Magnetic moments of AgCrSi2O6 (C2/c)

The starting structure is that of NaFeSi2O6 (C2/c), with Fe replaced by Cr, and Na replaced by Ag.

VASP relaxed the atoms and the lattice in PBE+U, with PBE PAW potentials (O, Si, Cr_pv, Ag), a 520 eV cutoff, Gaussian smearing of 0.05 eV, U = 3.7 eV on Cr d and 4×4×5 k-points along the computed cell's own vectors. r2SCAN was run once at that geometry, with no U, from the same starting spins. Its potential for Cr has the 3p shell in the core. The spins are collinear and spin–orbit coupling is left out, so no moment has an orbital part. An atom's moment is the part within a sphere round it, so the atoms' moments needn't add up to the cell's. In a test, such moments on V to Ni lay typically 0.2 to 0.4 μB from measured ordered moments. In a test, a search of spin orders like the one below ended with antiparallel spins for three in four known antiferromagnets, and with parallel ones for seven in eight ferromagnets.

Computing times, on virtual CPUs of a shared Intel Xeon server
Method | k-points | Work | Runs | Total CPU time
PBE+U (VASP) | 4×4×5 | 1 cell of 20 atoms, relaxed | 3 | 37 min
r2SCAN (VASP) | 4×4×5 | 1 cell of 20 atoms, fixed geometry | 1 | 36 min
A total includes any relaxation, mostly from another method's geometry, and further runs for band edges, spin states, other properties or references, whose cells and meshes can differ.

The PBE+U formation energy is against the pure elements, each relaxed by the same method but with no U on Cr. It includes the fitted corrections of Wang et al. (2021) that the Materials Project uses: −0.687 eV for each O and −1.999 eV for each Cr. In a test on known compounds, such values lay typically 0.05 eV per atom from measured enthalpies, and over 0.18 in one case of ten. It doesn't show whether the crystal is stable against other compounds.

Property | Method and value
Net spin moment of the 20-atom cell | PBE+U gives 6.00 μB, r2SCAN gives 6.00 μB
Formation energy | PBE+U gives −2.540 eV/atom
Volume | PBE+U gives 11.36 Å³ per atom

In PBE+U the state given has parallel spins, and a gap at the computed k-points. Its spins started with sizes of 4 μB on Cr. The crystal was first relaxed from a start with parallel spins, and one other pattern of signs was then tried at that geometry. The first state is the one given. The other had antiparallel spins that cancel, and lay 2 meV per atom of Cr above it. So small a difference leaves the true order open. The relaxation kept the symmetry of the atoms and their starting spins. Any distortions of under 0.02 Å were then averaged out.

The crystal is monoclinic, C2/c (No. 15), with a = 9.829 Å, b = 8.982 Å, c = 5.387 Å, β = 107.2°. These and the sites are of the conventional cell, and the computed one has 20 atoms.

Element | Site | Position | Spin moment in PBE+U (μB) | Spin moment in r2SCAN (μB)
O | 8f | 0.1142, 0.0730, 0.6330 | −0.02 | −0.01
O | 8f | 0.1429, 0.2453, 0.2114 | 0.00 | 0.02
O | 8f | 0.3478, 0.0079, 0.5009 | 0.00 | 0.00
Si | 8f | 0.2095, 0.4103, 0.2733 | 0.00 | 0.00
Cr | 4e | 0, 0.0961, 1/4 | 2.93 | 2.87
Ag | 4e | 0, 0.7010, 1/4 | 0.01 | 0.01